HfTaS2Se2 (Cm)

The starting structure is that of HfS2 (P-3m1), with 1/2 of the Hf replaced by Ta and 1/2 of the S replaced by Se in one ordered arrangement.

Our DFT code relaxed the cell in r2SCAN+D3(BJ), with our DFT code's soft PAW datasets, plane waves to 500 eV, Gaussian smearing of 0.1 eV. A copy was also relaxed with rVV10 (our DFT code).

Computing times, on virtual CPUs of a shared AMD EPYC server
Method | k-points | One run
r2SCAN+D3(BJ) (our DFT code) | 11×7×11 | 4.5 min on 1 CPU
r2SCAN+D3(BJ) (VASP) | 11×7×11 | not given
rVV10 (our DFT code) | 11×7×11 | 2.3 min on 1 CPU
r2SCAN+rVV10 (VASP) | 11×7×11 | not given
OFR2 (VASP) | 11×7×11 | not given
HSE06+D3(BJ) (our DFT code) | 10×7×10 | 87 s on 12 CPUs
HSEsol (our DFT code) | 10×7×10 | 87 s on 12 CPUs
One run is the wall time to compute the 6-atom cell from scratch, at fixed geometry with those k-points, plus any analysis of its bands, orbitals and charges, which differs between methods.

The formation energy's elemental references include the S8 molecule. The density of states is a broadened average over interpolated bands, and can be 20% or more from the value at the Fermi level itself.

The crystal is monoclinic, Cm (No. 8), with a = 13.580 Å, b = 3.536 Å, c = 6.159 Å, β = 116.7°. Its sites are S 2a (0.8767, 0, 0.219), 2a (0.3748, 0, 0.699); Se 2a (0.6299, 0, 0.301), 2a (0.1298, 0, 0.792); Hf 2a (0.9924, 0, 0.993); Ta 2a (0.4964, 0, 0.496).

Property | r2SCAN+D3(BJ) | rVV10
Formation energy (eV/atom) | −1.368 | −1.179
Volume per atom (Å³) | 22.02 | 22.61
Density of states at E_F (states/eV per atom) | 0.35 | 0.38

It has no band gap in r2SCAN+D3(BJ). It has none in HSE06+D3(BJ) or HSEsol either.